Computed properties of BaAu4Sb (F-43m)

BaAu4Sb was derived from SrAu4Sb (F-43m) by replacing Sr by Ba.

PBEsol: plane-wave DFT, gave the structure
HSE06: hybrid DFT, relaxed for itself

Computing times, on virtual CPUs of a shared AMD EPYC server
Method | k-points | One run
PBEsol | 9×9×9 | 28 s on 1 CPU
HSE06 | 7×7×7 | 41 s on 8 CPUs
One run is the wall time to compute the 6-atom cell from scratch, at fixed geometry with those k-points, plus any analysis of its bands, orbitals and charges, which differs between methods.

The plasma energy is the unscreened one, from the bands' slopes on the Fermi surface, which was sampled on a fine grid of its own, and not on the k-mesh. It is not the plasmon's energy, which is shifted by transitions between bands. Among metals that have been measured, Drude fits to optical data mostly come within 10% of such values for simple and noble metals. They are up to about 40% lower for transition metals and their compounds, and lower still for strongly correlated ones. Spin-orbit coupling can matter with Au: in tests on metals with 5d elements, it lowered the plasma energy by 5% typically and 17% at most. The product ρλ of resistivity and mean free path follows from the Fermi surface alone, which was sampled on a fine grid of its own, and not on the k-mesh. It assumes one mean free path λ for all electrons, and gives neither ρ nor λ by itself. The smaller it is, the less resistivity a thin film's or wire's surfaces add. As a guide to real films it is rough: among metals that have been measured, fits to resistivity against thickness match it for some, and are larger for most, at times tenfold. Spin-orbit coupling can matter with Au: in tests on W and Pt, it raised ρλ by 10 to 25%. HSE06 tends to make a metal's bands too wide and its moments too large, so a GGA is often nearer to measurement.

The crystal is cubic, F-43m (No. 216), with a = 8.060 Å. Its sites are Ba 4a (0, 0, 0); Sb 4c (1/4, 1/4, 1/4); Au 16e (0.125, 0.125, 0.625).

At 0 K, the machine-learned potential PET-OMat-S finds no imaginary vibration in a supercell of 48 atoms.

Method | Formation energy (eV/atom) | Volume per atom (Å³) | Drude plasma energy (mean over directions), in eV | Resistivity times mean free path, ρλ (mean over directions), in 10⁻¹⁶ Ω m²
PBEsol | −0.371 | 21.82 | 3.39 | 25.1
HSE06 | −0.371 | 22.69 | n/a | n/a

It has no band gap in PBEsol, and the states at the Fermi level are mainly Sb p and Au s. It has none in HSE06 either.